Relaxed structures: PtNiGeSi

A uniaxial stress strained PtNiGeSi along [010]. Positive strain is tensile. Indices refer to the conventional cell of the ordered crystal (Pm). The atoms and the rest of the lattice relaxed, so that the only stress is the imposed one.

PtNiGeSi (Pm), relaxed in PBE (VASP):
{"group": "Pm", "cell": {"a": 4.993, "b": 3.402, "c": 6.709, "beta": 90.33}, "sites": [["Ge", "1a", 0.8362, 0, 0.0015], ["Ge", "1b", 0.1739, 0.5, 0.7526], ["Ni", "1a", 0.3185, 0, 0.4844], ["Ni", "1a", 0.328, 0, 0.0191], ["Pt", "1b", 0.6601, 0.5, 0.2667], ["Pt", "1b", 0.6649, 0.5, 0.7268], ["Si", "1a", 0.8528, 0, 0.495], ["Si", "1b", 0.1655, 0.5, 0.2539]]}

PtNiGeSi (Pm), -0.75% uniaxial strain along [010], relaxed in PBE (VASP):
{"group": "Pm", "cell": {"a": 4.996, "b": 3.376, "c": 6.749, "beta": 90.33}, "sites": [["Ge", "1a", 0.8366, 0, 0.0016], ["Ge", "1b", 0.1739, 0.5, 0.7523], ["Ni", "1a", 0.3185, 0, 0.4849], ["Ni", "1a", 0.328, 0, 0.0187], ["Pt", "1b", 0.6598, 0.5, 0.2663], ["Pt", "1b", 0.665, 0.5, 0.7272], ["Si", "1a", 0.8528, 0, 0.4949], ["Si", "1b", 0.1655, 0.5, 0.254]]}

PtNiGeSi (Pm), +0.75% uniaxial strain along [010], relaxed in PBE (VASP):
{"group": "Pm", "cell": {"a": 4.989, "b": 3.427, "c": 6.678, "beta": 90.33}, "sites": [["Ge", "1a", 0.8359, 0, 0.0014], ["Ge", "1b", 0.1739, 0.5, 0.7528], ["Ni", "1a", 0.3186, 0, 0.4839], ["Ni", "1a", 0.3281, 0, 0.0195], ["Pt", "1b", 0.6604, 0.5, 0.267], ["Pt", "1b", 0.665, 0.5, 0.7266], ["Si", "1a", 0.8527, 0, 0.495], ["Si", "1b", 0.1656, 0.5, 0.2539]]}

PtNiGeSi (Pm), +1.5% uniaxial strain along [010], relaxed in PBE (VASP):
{"group": "Pm", "cell": {"a": 4.985, "b": 3.453, "c": 6.646, "beta": 90.33}, "sites": [["Ge", "1a", 0.8355, 0, 0.0013], ["Ge", "1b", 0.174, 0.5, 0.7531], ["Ni", "1a", 0.3187, 0, 0.4833], ["Ni", "1a", 0.3282, 0, 0.0199], ["Pt", "1b", 0.6606, 0.5, 0.2673], ["Pt", "1b", 0.665, 0.5, 0.7262], ["Si", "1a", 0.8524, 0, 0.495], ["Si", "1b", 0.1656, 0.5, 0.2539]]}

PtNiGeSi (Pm), +1.5% uniaxial strain along [010], other dimensions held, relaxed in PBE (VASP):
{"group": "Pm", "cell": {"a": 4.993, "b": 3.453, "c": 6.71, "beta": 90.33}, "sites": [["Ge", "1a", 0.8347, 0, 0.0013], ["Ge", "1b", 0.1747, 0.5, 0.7532], ["Ni", "1a", 0.3183, 0, 0.4829], ["Ni", "1a", 0.3274, 0, 0.0208], ["Pt", "1b", 0.6613, 0.5, 0.2673], ["Pt", "1b", 0.6661, 0.5, 0.7256], ["Si", "1a", 0.8517, 0, 0.4948], ["Si", "1b", 0.1659, 0.5, 0.2541]]}
